Relaxed structures: Sn3Ge3Si2

In Sn3Ge3Si2, one Sn atom in 12 (next to 2 Ge, 1 Si and 1 Sn) was replaced by P, As or Tl. All runs used one cell of 32 atoms, in which the atoms and the lattice relaxed.

Sn3Ge3Si2 (Pm), relaxed in r2SCAN+D3(BJ)-ATM:
{"group": "Pm", "cell": {"a": 7.276, "b": 4.193, "c": 7.28, "beta": 109.49}, "sites": [["Ge", "1a", 0.014, 0, 0.9924], ["Ge", "1a", 0.8788, 0, 0.6386], ["Ge", "1b", 0.4833, 0.5, 0.9936], ["Si", "1a", 0.3692, 0, 0.1101], ["Si", "1b", 0.38, 0.5, 0.6408], ["Sn", "1a", 0.4956, 0, 0.4996], ["Sn", "1b", 0.0082, 0.5, 0.5134], ["Sn", "1b", 0.8709, 0.5, 0.1115]]}

Sn3Ge3Si2 (Pm), relaxed in HSE06:
{"group": "Pm", "cell": {"a": 7.299, "b": 4.206, "c": 7.301, "beta": 109.49}, "sites": [["Ge", "1a", 0.0138, 0, 0.9927], ["Ge", "1a", 0.8789, 0, 0.6383], ["Ge", "1b", 0.4834, 0.5, 0.9936], ["Si", "1a", 0.3693, 0, 0.1106], ["Si", "1b", 0.3797, 0.5, 0.6402], ["Sn", "1a", 0.4955, 0, 0.4996], ["Sn", "1b", 0.0083, 0.5, 0.5133], ["Sn", "1b", 0.871, 0.5, 0.1118]]}

P substituting for Sn (next to 2 Ge, 1 Si and 1 Sn) in Sn3Ge3Si2 (Pm), 1 in 12, relaxed in r2SCAN:
32
Lattice="-4.8582 0 -6.8827 -2.3789 -8.379 6.8473 -2.3789 8.379 6.8473" pbc="T T T"
Ge -6.045 -2.095 -3.294
Sn -2.452 -0.008 -3.337
Ge -6.043 2.103 -3.337
Si -3.753 -2.095 -2.432
Ge -7.092 -4.14 -0.154
Ge -7.092 -0.049 -0.154
P -3.703 -2.095 -0.122
Sn -3.68 2.141 -0.094
Ge -4.795 -4.071 0.706
Ge -4.795 -0.118 0.706
Sn -1.255 -2.095 0.878
Ge -4.996 4.214 0.858
Sn -4.768 -4.139 3.381
Sn -4.768 -0.05 3.381
Ge -8.431 -2.095 3.51
Ge -8.422 2.087 3.511
Sn -4.831 4.197 3.511
Si -6.099 -6.232 4.188
Si -6.118 -2.095 4.218
Si -6.099 2.042 4.188
Si -2.281 -4.19 4.312
Si -2.281 0 4.312
Si -2.296 4.19 4.315
Ge -2.375 4.194 6.739
Sn -6.096 -2.095 6.775
Sn -6.059 2.049 6.754
Sn -3.461 -6.229 7.738
Sn -3.503 -2.095 7.736
Ge -7.375 -0.025 7.705
Sn -3.461 2.04 7.738
Si -4.675 -0.001 11.163
Ge -4.754 -0.004 13.587

P substituting for Sn (next to 2 Ge, 1 Si and 1 Sn) in Sn3Ge3Si2 (Pm), 1 in 12, relaxed in PBEsol:
32
Lattice="-4.8436 0 -6.8646 -2.3732 -8.3591 6.8303 -2.3732 8.3591 6.8303" pbc="T T T"
Ge -6.032 -2.09 -3.285
Sn -2.444 -0.008 -3.318
Ge -6.028 2.097 -3.326
Si -3.74 -2.09 -2.421
Ge -7.068 -4.127 -0.157
Ge -7.068 -0.053 -0.157
P -3.686 -2.09 -0.114
Sn -3.668 2.146 -0.092
Ge -4.772 -4.065 0.703
Ge -4.772 -0.115 0.703
Sn -1.254 -2.09 0.874
Ge -4.99 4.208 0.866
Sn -4.753 -4.129 3.37
Sn -4.753 -0.051 3.37
Ge -8.412 -2.09 3.503
Ge -8.401 2.083 3.504
Sn -4.817 4.187 3.512
Si -6.082 -6.213 4.177
Si -6.101 -2.09 4.207
Si -6.082 2.034 4.177
Si -2.279 -4.181 4.296
Si -2.279 0.002 4.296
Si -2.29 4.18 4.3
Sn -6.042 2.034 6.738
Ge -2.377 4.181 6.718
Sn -6.08 -2.09 6.759
Sn -3.449 -6.208 7.721
Sn -3.494 -2.09 7.718
Ge -7.363 -0.029 7.696
Sn -3.449 2.028 7.721
Si -4.664 -0.001 11.13
Ge -4.75 -0.002 13.548

P substituting for Sn (next to 2 Ge, 1 Si and 1 Sn) in Sn3Ge3Si2 (Pm), 1 in 12, relaxed in HSE06:
32
Lattice="-4.8551 0 -6.8803 -2.3781 -8.3758 6.8453 -2.3781 8.3758 6.8453" pbc="T T T"
Ge -6.043 -2.094 -3.294
Sn -2.451 -0.008 -3.334
Ge -6.039 2.103 -3.337
Si -3.749 -2.094 -2.43
Ge -7.092 -4.137 -0.154
Ge -7.092 -0.05 -0.154
P -3.696 -2.094 -0.118
Sn -3.677 2.138 -0.094
Ge -4.792 -4.069 0.707
Ge -4.792 -0.119 0.707
Sn -1.256 -2.094 0.878
Ge -4.989 4.212 0.86
Sn -4.766 -4.137 3.381
Sn -4.766 -0.051 3.381
Ge -8.428 -2.094 3.508
Ge -8.417 2.085 3.508
Sn -4.829 4.196 3.511
Si -6.093 -6.229 4.189
Si -6.112 -2.094 4.219
Si -6.093 2.042 4.189
Si -2.284 -4.189 4.308
Si -2.284 0.001 4.308
Si -2.299 4.189 4.313
Ge -2.375 4.192 6.739
Sn -6.092 -2.094 6.773
Sn -6.055 2.05 6.751
Sn -3.461 -6.227 7.735
Sn -3.504 -2.094 7.734
Ge -7.367 -0.024 7.705
Sn -3.461 2.039 7.735
Si -4.677 -0.001 11.158
Ge -4.753 -0.004 13.585

As substituting for Sn (next to 2 Ge, 1 Si and 1 Sn) in Sn3Ge3Si2 (Pm), 1 in 12, relaxed in r2SCAN:
32
Lattice="-4.8649 0 -6.8902 -2.3969 -8.4092 6.8651 -2.3969 8.4092 6.8651" pbc="T T T"
Sn -2.45 -0.001 -3.364
Ge -6.073 -2.102 -3.294
Ge -6.061 2.11 -3.334
Si -3.736 2.14 -2.652
Si -3.76 -2.102 -2.515
Ge -7.141 -4.167 -0.142
As -3.704 -2.102 -0.096
Ge -7.141 -0.038 -0.142
Sn -3.691 2.141 -0.088
Ge -4.86 -4.145 0.751
Ge -4.86 -0.06 0.751
Ge -4.988 4.223 0.85
Sn -1.182 -2.102 0.896
Sn -4.804 -4.167 3.418
Sn -4.804 -0.038 3.418
Ge -8.465 -2.102 3.531
Ge -8.458 2.094 3.532
Sn -4.847 4.205 3.501
Si -6.146 -2.102 4.238
Si -6.132 2.064 4.213
Si -2.299 -4.21 4.323
Si -2.299 0.005 4.323
Si -2.309 4.207 4.325
Sn -6.12 -2.102 6.797
Sn -6.088 2.063 6.777
Ge -2.366 4.2 6.755
Ge -7.385 -0.019 7.715
Sn -3.49 -6.267 7.761
Sn -3.523 -2.102 7.759
Sn -3.49 2.062 7.761
Si -4.706 -0.002 11.19
Ge -4.763 0.005 13.62

As substituting for Sn (next to 2 Ge, 1 Si and 1 Sn) in Sn3Ge3Si2 (Pm), 1 in 12, relaxed in PBEsol:
32
Lattice="-4.8502 0 -6.8724 -2.3916 -8.3896 6.8487 -2.3916 8.3896 6.8487" pbc="T T T"
Ge -6.06 -2.097 -3.285
Sn -2.441 0 -3.348
Ge -6.047 2.105 -3.323
Si -3.724 2.138 -2.646
Si -3.746 -2.097 -2.506
Ge -7.119 -4.155 -0.145
As -3.689 -2.097 -0.09
Ge -7.119 -0.04 -0.145
Sn -3.678 2.145 -0.087
Ge -4.84 -4.139 0.749
Ge -4.84 -0.056 0.749
Sn -1.177 -2.097 0.893
Ge -4.98 4.216 0.856
Sn -4.791 -4.157 3.409
Sn -4.791 -0.038 3.409
Ge -8.446 -2.097 3.525
Ge -8.439 2.09 3.526
Sn -4.832 4.195 3.501
Si -6.129 -2.097 4.227
Si -6.115 2.057 4.203
Si -2.296 -4.201 4.307
Si -2.296 0.006 4.307
Si -2.304 4.197 4.309
Ge -2.367 4.188 6.734
Sn -6.104 -2.097 6.781
Sn -6.07 2.05 6.762
Sn -3.479 -6.247 7.745
Sn -3.515 -2.097 7.742
Ge -7.372 -0.022 7.704
Sn -3.479 2.052 7.745
Si -4.696 -0.002 11.158
Ge -4.759 0.007 13.583

As substituting for Sn (next to 2 Ge, 1 Si and 1 Sn) in Sn3Ge3Si2 (Pm), 1 in 12, relaxed in HSE06:
32
Lattice="-4.8624 0 -6.8883 -2.3962 -8.4062 6.8636 -2.3962 8.4062 6.8636" pbc="T T T"
Sn -2.449 -0.001 -3.362
Ge -6.071 -2.102 -3.295
Ge -6.058 2.11 -3.334
Si -3.73 2.139 -2.65
Si -3.756 -2.102 -2.514
Ge -7.141 -4.165 -0.141
As -3.7 -2.102 -0.095
Ge -7.141 -0.038 -0.141
Sn -3.687 2.139 -0.089
Ge -4.856 -4.142 0.752
Ge -4.856 -0.061 0.752
Sn -1.183 -2.102 0.897
Ge -4.982 4.221 0.851
Sn -4.803 -4.165 3.418
Sn -4.803 -0.038 3.418
Ge -8.461 -2.102 3.529
Ge -8.454 2.093 3.529
Sn -4.845 4.204 3.502
Si -6.14 -2.102 4.238
Si -6.126 2.064 4.213
Si -2.302 -4.209 4.32
Si -2.302 0.006 4.32
Si -2.312 4.206 4.322
Sn -6.116 -2.102 6.795
Sn -6.083 2.064 6.775
Ge -2.367 4.199 6.756
Ge -7.378 -0.018 7.715
Sn -3.49 -6.265 7.759
Sn -3.525 -2.102 7.757
Sn -3.49 2.062 7.759
Si -4.708 -0.003 11.186
Ge -4.763 0.004 13.619

Tl substituting for Sn (next to 2 Ge, 1 Si and 1 Sn) in Sn3Ge3Si2 (Pm), 1 in 12, relaxed in r2SCAN:
32
Lattice="-4.8737 0 -6.8899 -2.4473 -8.4021 6.8972 -2.4473 8.4021 6.8972" pbc="T T T"
Sn -2.439 -0.004 -3.429
Ge -6.082 -2.101 -3.337
Ge -6.089 2.096 -3.324
Si -3.757 -2.101 -2.656
Si -3.766 2.084 -2.604
Ge -7.233 -4.215 -0.082
Tl -3.734 -2.101 -0.102
Ge -7.233 0.014 -0.082
Ge -7.212 4.214 -0.085
Sn -3.748 2.063 -0.046
Ge -4.954 4.188 0.829
Ge -4.993 -4.182 0.863
Ge -4.993 -0.019 0.863
Sn -4.896 -4.215 3.494
Sn -4.896 0.013 3.494
Sn -4.886 4.205 3.468
Ge -8.535 -2.101 3.575
Ge -8.536 2.105 3.573
Si -6.206 -2.101 4.282
Si -6.213 2.117 4.293
Si -2.35 -4.197 4.358
Si -2.35 -0.004 4.358
Si -2.347 4.199 4.355
Sn -6.18 -2.101 6.842
Ge -9.66 -0.013 6.812
Sn -6.195 2.138 6.851
Ge -7.401 0.013 7.726
Sn -3.59 -6.322 7.79
Sn -3.576 -2.101 7.79
Sn -3.59 2.121 7.79
Sn -3.6 6.302 7.78
Si -4.795 0.002 11.253

Tl substituting for Sn (next to 2 Ge, 1 Si and 1 Sn) in Sn3Ge3Si2 (Pm), 1 in 12, relaxed in PBEsol:
32
Lattice="-4.8565 0 -6.8766 -2.4406 -8.3842 6.8853 -2.4406 8.3842 6.8853" pbc="T T T"
Sn -2.427 -0.004 -3.422
Ge -6.068 -2.096 -3.331
Ge -6.073 2.091 -3.317
Si -3.743 -2.096 -2.655
Si -3.753 2.077 -2.6
Ge -7.21 -4.207 -0.082
Tl -3.725 -2.096 -0.111
Ge -7.21 0.015 -0.082
Ge -7.192 4.206 -0.087
Sn -3.735 2.056 -0.047
Ge -4.936 4.178 0.83
Ge -4.971 -4.167 0.87
Ge -4.971 -0.025 0.87
Sn -4.878 -4.207 3.497
Sn -4.878 0.015 3.497
Sn -4.867 4.196 3.463
Ge -8.513 -2.096 3.57
Ge -8.514 2.101 3.569
Si -2.342 -4.188 4.349
Si -6.186 -2.096 4.275
Si -2.342 -0.004 4.349
Si -6.194 2.115 4.286
Si -2.341 4.19 4.345
Sn -6.16 -2.096 6.829
Ge -9.633 -0.014 6.798
Sn -6.176 2.136 6.838
Ge -7.377 0.014 7.716
Sn -3.579 -6.308 7.779
Sn -3.564 -2.096 7.779
Sn -3.579 2.116 7.779
Sn -3.595 6.288 7.767
Si -4.781 0.002 11.23

Tl substituting for Sn (next to 2 Ge, 1 Si and 1 Sn) in Sn3Ge3Si2 (Pm), 1 in 12, relaxed in r2SCAN+D3(BJ)-ATM:
32
Lattice="-4.8548 0 -6.8637 -2.4427 -8.3689 6.8745 -2.4427 8.3689 6.8745" pbc="T T T"
Sn -2.427 -0.003 -3.417
Ge -6.062 -2.092 -3.322
Ge -6.068 2.088 -3.311
Si -3.741 -2.092 -2.647
Si -3.753 2.075 -2.594
Ge -7.212 -4.199 -0.078
Tl -3.722 -2.092 -0.101
Ge -7.212 0.015 -0.078
Ge -7.189 4.197 -0.082
Sn -3.736 2.052 -0.044
Ge -4.938 4.17 0.829
Ge -4.979 -4.163 0.865
Ge -4.979 -0.022 0.865
Sn -4.882 -4.198 3.486
Sn -4.882 0.013 3.486
Sn -4.87 4.188 3.458
Ge -8.51 -2.092 3.565
Ge -8.511 2.097 3.564
Si -2.345 -4.181 4.344
Si -6.188 -2.092 4.271
Si -2.345 -0.004 4.344
Si -6.195 2.11 4.281
Si -2.342 4.183 4.34
Sn -6.164 -2.092 6.822
Ge -9.632 -0.012 6.793
Sn -6.179 2.132 6.83
Ge -7.381 0.015 7.704
Sn -3.583 -6.297 7.765
Sn -3.57 -2.092 7.765
Sn -3.583 2.113 7.765
Sn -3.592 6.277 7.754
Si -4.785 0.002 11.215

Tl substituting for Sn (next to 2 Ge, 1 Si and 1 Sn) in Sn3Ge3Si2 (Pm), 1 in 12, relaxed in HSE06:
32
Lattice="-4.8708 0 -6.8895 -2.4464 -8.3966 6.8973 -2.4464 8.3966 6.8973" pbc="T T T"
Sn -2.438 -0.005 -3.428
Ge -6.078 -2.099 -3.338
Ge -6.086 2.094 -3.325
Si -3.751 -2.099 -2.65
Si -3.761 2.082 -2.603
Ge -7.232 -4.212 -0.082
Tl -3.729 -2.099 -0.098
Ge -7.232 0.014 -0.082
Ge -7.211 4.21 -0.086
Sn -3.743 2.063 -0.047
Ge -4.951 4.186 0.831
Ge -4.988 -4.179 0.864
Ge -4.988 -0.019 0.864
Sn -4.894 -4.212 3.495
Sn -4.894 0.014 3.495
Sn -4.884 4.203 3.469
Ge -8.532 -2.099 3.574
Ge -8.532 2.104 3.572
Si -6.2 -2.099 4.284
Si -6.207 2.116 4.294
Si -2.352 -4.194 4.355
Si -2.352 -0.004 4.355
Si -2.35 4.197 4.352
Sn -6.176 -2.099 6.841
Ge -9.658 -0.012 6.812
Sn -6.19 2.135 6.85
Ge -7.397 0.013 7.728
Sn -3.59 -6.317 7.791
Sn -3.577 -2.099 7.79
Sn -3.59 2.119 7.791
Sn -3.599 6.297 7.781
Si -4.796 0.002 11.25
